AgRh3Fe2O8 (R3m)

The starting structure is that of LiRh3Fe2O8 (R3m), with Li replaced by Ag.

Method
VASP relaxed the atoms and the lattice in PBE+U, with PBE PAW potentials (O, Fe_pv, Rh_pv, Ag), a 520 eV cutoff, Gaussian smearing of 0.05 eV, U = 5.3 eV on Fe d and 5×5×5 k-points along the computed cell's own vectors. r2SCAN was run once at that geometry, with no U, from the same starting spins. The spins are collinear and spin–orbit coupling is left out, so no moment has an orbital part. An atom's moment is the part within a sphere round it, so the atoms' moments needn't add up to the cell's. In a test, such moments on V to Ni lay typically 0.2 to 0.4 μB from measured ordered moments. In a test, a search of spin orders like the one below ended with antiparallel spins for three in four known antiferromagnets, and with parallel ones for seven in eight ferromagnets.

Computing times, on virtual CPUs of a shared server
Method | k-points | Work | Runs | Total CPU time
PBE+U (VASP) | 5×5×5 | 1 cell of 14 atoms, relaxed | 10 | 3.8 h
r2SCAN (VASP) | 5×5×5 | 1 cell of 14 atoms, fixed geometry | 1 | 20 min
A total includes any relaxation, mostly from another method's geometry, and further runs for band edges, spin states, other properties or references, whose cells and meshes can differ.

The PBE+U formation energy is against the pure elements, each relaxed by the same method but with no U on Fe. It includes the fitted corrections of Wang et al. (2021) that the Materials Project uses: −0.687 eV for each O and −2.256 eV for each Fe. In a test on known compounds, such values lay typically 0.05 eV per atom from measured enthalpies, and over 0.18 in one case of ten. It doesn't show whether the crystal is stable against other compounds.

Results
Property | Method and value
Net spin moment of the 14-atom cell | PBE+U gives 0.00 μB, r2SCAN gives 0.00 μB
Formation energy | PBE+U gives −1.208 eV/atom
Volume | PBE+U gives 11.77 Å³ per atom

In PBE+U the state given has antiparallel spins that cancel, and a gap at the computed k-points. Its spins started with sizes of 5 μB on Fe. The crystal was first relaxed from a start with parallel spins, and two other patterns of signs were then tried at that geometry. The lower lay 53 meV per atom of Fe below the first state, so it was relaxed in its turn and is the one given. The first had parallel spins, with a net moment of 10.00 μB for this cell. An order that wasn't tried may lie lower. The relaxation kept the symmetry of the atoms and their starting spins. Any distortions of under 0.02 Å were then averaged out.

Structure
The crystal is trigonal (R3m). Its 14-atom cell in JSON:
{"lattice_angstrom": [[3.1298, 1.807, 4.8557], [-3.1298, 1.807, 4.8557], [0.0, -3.614, 4.8557]], "species": ["O", "O", "O", "O", "O", "O", "O", "O", "Fe", "Fe", "Rh", "Rh", "Rh", "Ag"], "fractional": [[0.3925, 0.3925, 0.3925], [0.3983, 0.3983, 0.8146], [0.8146, 0.3983, 0.3983], [0.3983, 0.8146, 0.3983], [0.8655, 0.8655, 0.8655], [0.8692, 0.8692, 0.3927], [0.3927, 0.8692, 0.8692], [0.8692, 0.3927, 0.8692], [0.6313, 0.6313, 0.6313], [0.0039, 0.0039, 0.0039], [0.6224, 0.6224, 0.1317], [0.1317, 0.6224, 0.6224], [0.6224, 0.1317, 0.6224], [0.2379, 0.2379, 0.2379]]}

Spin moments in μB, in the same order of atoms:
PBE+U: −0.02 0.07 0.07 0.07 −0.09 −0.03 −0.03 −0.03 4.21 −4.14 −0.03 −0.03 −0.03 0.01
r2SCAN: −0.02 0.10 0.10 0.10 −0.11 −0.05 −0.05 −0.05 3.98 −3.92 −0.02 −0.02 −0.02 0.02